Relaxed structures: TaSn3S6Se2

In TaSn3S6Se2, a fraction x of the S atoms was replaced by Te. Every composition used one cell of 12 atoms with 6 of these sites, and the atoms and the lattice relaxed.

TaSn3S6Se2 (Pm), relaxed in r2SCAN+rVV10 (VASP):
{"group": "Pm", "cell": {"a": 6.474, "b": 3.657, "c": 11.937, "beta": 90.33}, "sites": [["S", "1a", 0.6737, 0, 0.7496], ["S", "1a", 0.9976, 0, 0.9966], ["S", "1b", 0.152, 0.5, 0.7456], ["S", "1b", 0.4963, 0.5, 0.9972], ["S", "1b", 0.534, 0.5, 0.5121], ["S", "1b", 0.8337, 0.5, 0.2403], ["Se", "1a", 0.3339, 0, 0.2545], ["Se", "1a", 0.9777, 0, 0.5025], ["Sn", "1a", 0.3344, 0, 0.6172], ["Sn", "1a", 0.6668, 0, 0.1191], ["Sn", "1b", 0.1632, 0.5, 0.1192], ["Ta", "1b", 0.8368, 0.5, 0.646]]}

TaSn3TeS5Se2 (Pm), relaxed in rev-vdW-DF2 (VASP):
{"group": "Pm", "cell": {"a": 6.604, "b": 3.704, "c": 12.199, "beta": 90.39}, "sites": [["S", "1a", 0.0091, 0, 0.0062], ["S", "1b", 0.114, 0.5, 0.7359], ["S", "1b", 0.5036, 0.5, 0.0056], ["S", "1b", 0.5135, 0.5, 0.5091], ["S", "1b", 0.8403, 0.5, 0.2449], ["Se", "1a", 0.3475, 0, 0.2612], ["Se", "1a", 0.9923, 0, 0.4843], ["Sn", "1a", 0.3193, 0, 0.6336], ["Sn", "1a", 0.6763, 0, 0.1249], ["Sn", "1b", 0.1722, 0.5, 0.1285], ["Ta", "1b", 0.8263, 0.5, 0.6014], ["Te", "1a", 0.6856, 0, 0.7644]]}

TaSn3Te4S2Se2 (Pm), relaxed in rev-vdW-DF2 (VASP):
{"group": "Pm", "cell": {"a": 7.028, "b": 3.764, "c": 12.797, "beta": 90.21}, "sites": [["S", "1a", 0.0001, 0, 0.993], ["S", "1a", 0.6738, 0, 0.269], ["Se", "1a", 0.3394, 0, 0.7588], ["Se", "1a", 0.9743, 0, 0.4838], ["Sn", "1a", 0.3117, 0, 0.379], ["Sn", "1a", 0.6776, 0, 0.8746], ["Sn", "1b", 0.1749, 0.5, 0.8853], ["Ta", "1b", 0.8197, 0.5, 0.3585], ["Te", "1b", 0.1267, 0.5, 0.2252], ["Te", "1b", 0.5118, 0.5, 0.026], ["Te", "1b", 0.5313, 0.5, 0.5154], ["Te", "1b", 0.8586, 0.5, 0.7313]]}

TaSn3Te5SSe2 (Pm), relaxed in rev-vdW-DF2 (VASP):
{"group": "Pm", "cell": {"a": 7.222, "b": 3.808, "c": 12.614, "beta": 90.34}, "sites": [["S", "1a", 0.6975, 0, 0.2711], ["Se", "1a", 0.3233, 0, 0.7494], ["Se", "1a", 0.9951, 0, 0.4841], ["Sn", "1a", 0.3305, 0, 0.3791], ["Sn", "1a", 0.6518, 0, 0.8655], ["Sn", "1b", 0.1698, 0.5, 0.879], ["Ta", "1b", 0.8348, 0.5, 0.3624], ["Te", "1a", 0.9674, 0, 0.0225], ["Te", "1b", 0.1387, 0.5, 0.2242], ["Te", "1b", 0.496, 0.5, 0.0216], ["Te", "1b", 0.5494, 0.5, 0.5162], ["Te", "1b", 0.8456, 0.5, 0.7249]]}

TaSn3Te6Se2 (Pm), relaxed in rev-vdW-DF2 (VASP):
{"group": "Pm", "cell": {"a": 7.319, "b": 3.869, "c": 12.703, "beta": 90.02}, "sites": [["Se", "1a", 0.3248, 0, 0.7456], ["Se", "1a", 0.9949, 0, 0.49], ["Sn", "1a", 0.3428, 0, 0.3805], ["Sn", "1a", 0.6479, 0, 0.8702], ["Sn", "1b", 0.165, 0.5, 0.8692], ["Ta", "1b", 0.8537, 0.5, 0.38], ["Te", "1a", 0.6859, 0, 0.2478], ["Te", "1a", 0.9754, 0, 0.0152], ["Te", "1b", 0.1439, 0.5, 0.2378], ["Te", "1b", 0.4775, 0.5, 0.0157], ["Te", "1b", 0.5541, 0.5, 0.5197], ["Te", "1b", 0.8342, 0.5, 0.7284]]}
